Hexagonal PtCu2Sn2 from first principles

PtCu2Sn2 was built from PdCu2Sn2 (P3m1; itself made from Pd2AuSn2 by substitution) by replacing Pd by Pt.

Method
Our DFT code relaxed the cell in r2SCAN, with our DFT code's soft PAW datasets, plane waves to 500 eV, Gaussian smearing of 0.1 eV. A copy was also relaxed with PBEsol (our DFT code).

Computing times, on virtual CPUs of a shared AMD EPYC server
Method | k-points | One run
r2SCAN (our DFT code) | 10×10×8 | 62 s on 1 CPU
PBEsol (our DFT code) | 10×10×8 | 38 s on 1 CPU
MS0 (VASP) | 10×10×8 | not given
MS2 (GPAW) | 10×10×8 | not given
HSE06 (our DFT code) | 8×8×7 | 63 s on 6 CPUs
HSE03 (our DFT code) | 8×8×7 | 81 s on 6 CPUs
One run is the wall time to compute the 5-atom cell from scratch, at fixed geometry with those k-points, plus any analysis of its bands, orbitals and charges, which differs between methods.

The plasma energy is the unscreened one, from the bands' slopes on the Fermi surface, which was sampled on a fine grid of its own, and not on the k-mesh. It is not the plasmon's energy, which is shifted by transitions between bands. Among metals that have been measured, Drude fits to optical data mostly come within 10% of such values for simple and noble metals. They are up to about 40% lower for transition metals and their compounds, and lower still for strongly correlated ones. The mean over directions is a root mean square. Spin-orbit coupling can matter with Pt: in tests on metals with 5d elements, it lowered the plasma energy by 5% typically and 17% at most. The product ρλ of resistivity and mean free path follows from the Fermi surface alone, which was sampled on a fine grid of its own, and not on the k-mesh. It assumes one mean free path λ for all electrons, and gives neither ρ nor λ by itself. The smaller it is, the less resistivity a thin film's or wire's surfaces add. As a guide to real films it is rough: among metals that have been measured, fits to resistivity against thickness match it for some, and are larger for most, at times tenfold. The mean over directions is a harmonic one. Spin-orbit coupling can matter with Pt: in tests on W and Pt, it raised ρλ by 10 to 25%.

Structure
The crystal is hexagonal (P-6m2). Its primitive cell in POSCAR format:
PtCu2Sn2
1.0
4.462 0 0
-2.231 3.8642 0
0 0 5.3084
Cu Pt Sn
2 1 2
Direct
0.6667 0.3333 0.4853
0.6667 0.3333 0.0147
0 0 0.75
0 0 0.25
0.3333 0.6667 0.75

Properties
Property | Method and value
Formation energy (eV/atom) | r2SCAN gives −0.084, PBEsol gives −0.113
Volume per atom (Å³) | r2SCAN gives 18.31, PBEsol gives 18.03
Drude plasma energy (mean over directions), in eV | r2SCAN gives 5.33, PBEsol gives 5.14
Resistivity times mean free path, ρλ (mean over directions), in 10⁻¹⁶ Ω m² | r2SCAN gives 15.2, PBEsol gives 15.8

It has no band gap in r2SCAN. It has none in HSE06 or HSE03 either.

Stability
At 0 K, PBEsol finds no imaginary vibration at the zone centre.